Relaxed structures: Hg2Zn4Se5Te

In Hg2Zn4Se5Te, every Zn atom was replaced by Mg, Mn or Cd. Each began in the structure of Hg2Zn4Se5Te, and the atoms and the lattice relaxed within its symmetry.

Hg2Mg4Se5Te (P3m1), relaxed in PBEsol (VASP):
{"group": "P3m1", "cell": {"a": 4.322, "c": 20.809}, "sites": [["Hg", "1c", "2/3", "1/3", 0.5091], ["Hg", "1c", "2/3", "1/3", 0.8378], ["Mg", "1b", "1/3", "2/3", 0.0002], ["Mg", "1b", "1/3", "2/3", 0.317], ["Mg", "1b", "1/3", "2/3", 0.67], ["Mg", "1c", "2/3", "1/3", 0.159], ["Se", "1b", "1/3", "2/3", 0.1243], ["Se", "1b", "1/3", "2/3", 0.7947], ["Se", "1c", "2/3", "1/3", 0.2831], ["Se", "1c", "2/3", "1/3", 0.6363], ["Se", "1c", "2/3", "1/3", 0.9663], ["Te", "1b", "1/3", "2/3", 0.4523]]}

Hg2Mn4Se5Te (P3m1), spin-polarized, relaxed in PBEsol (VASP):
{"group": "P3m1", "cell": {"a": 4.261, "c": 20.449}, "sites": [["Hg", "1c", "2/3", "1/3", 0.5088], ["Hg", "1c", "2/3", "1/3", 0.8398], ["Mn", "1b", "1/3", "2/3", 0.0026], ["Mn", "1b", "1/3", "2/3", 0.3148], ["Mn", "1b", "1/3", "2/3", 0.6692], ["Mn", "1c", "2/3", "1/3", 0.1596], ["Se", "1b", "1/3", "2/3", 0.1265], ["Se", "1b", "1/3", "2/3", 0.7913], ["Se", "1c", "2/3", "1/3", 0.2837], ["Se", "1c", "2/3", "1/3", 0.6374], ["Se", "1c", "2/3", "1/3", 0.9701], ["Te", "1b", "1/3", "2/3", 0.4462]]}

Hg2Cd4Se5Te (P3m1), relaxed in PBEsol (VASP):
{"group": "P3m1", "cell": {"a": 4.369, "c": 21.394}, "sites": [["Cd", "1b", "1/3", "2/3", 0.3239], ["Cd", "1b", "1/3", "2/3", 0.671], ["Cd", "1b", "1/3", "2/3", 0.9987], ["Cd", "1c", "2/3", "1/3", 0.1612], ["Hg", "1c", "2/3", "1/3", 0.5088], ["Hg", "1c", "2/3", "1/3", 0.8353], ["Se", "1b", "1/3", "2/3", 0.1226], ["Se", "1b", "1/3", "2/3", 0.7949], ["Se", "1c", "2/3", "1/3", 0.2852], ["Se", "1c", "2/3", "1/3", 0.6325], ["Se", "1c", "2/3", "1/3", 0.9601], ["Te", "1b", "1/3", "2/3", 0.4559]]}

Hg2Cd4Se5Te (P3m1), held on the lattice of Hg2Zn4Se5Te, relaxed in r2SCAN (VASP):
{"group": "P3m1", "cell": {"a": 4.149, "c": 20.805}, "sites": [["Cd", "1b", "1/3", "2/3", 0.3243], ["Cd", "1b", "1/3", "2/3", 0.6721], ["Cd", "1b", "1/3", "2/3", 0.9995], ["Cd", "1c", "2/3", "1/3", 0.1617], ["Hg", "1c", "2/3", "1/3", 0.5112], ["Hg", "1c", "2/3", "1/3", 0.8371], ["Se", "1b", "1/3", "2/3", 0.1214], ["Se", "1b", "1/3", "2/3", 0.794], ["Se", "1c", "2/3", "1/3", 0.2836], ["Se", "1c", "2/3", "1/3", 0.6324], ["Se", "1c", "2/3", "1/3", 0.9596], ["Te", "1b", "1/3", "2/3", 0.4533]]}

Hg2Cd4Se5Te (P3m1), held on the lattice of Hg2Zn4Se5Te, relaxed in PBEsol (VASP):
{"group": "P3m1", "cell": {"a": 4.124, "c": 20.66}, "sites": [["Cd", "1b", "1/3", "2/3", 0.3241], ["Cd", "1b", "1/3", "2/3", 0.6721], ["Cd", "1b", "1/3", "2/3", 0.9996], ["Cd", "1c", "2/3", "1/3", 0.1617], ["Hg", "1c", "2/3", "1/3", 0.5111], ["Hg", "1c", "2/3", "1/3", 0.837], ["Se", "1b", "1/3", "2/3", 0.1216], ["Se", "1b", "1/3", "2/3", 0.794], ["Se", "1c", "2/3", "1/3", 0.2837], ["Se", "1c", "2/3", "1/3", 0.6325], ["Se", "1c", "2/3", "1/3", 0.9597], ["Te", "1b", "1/3", "2/3", 0.4531]]}
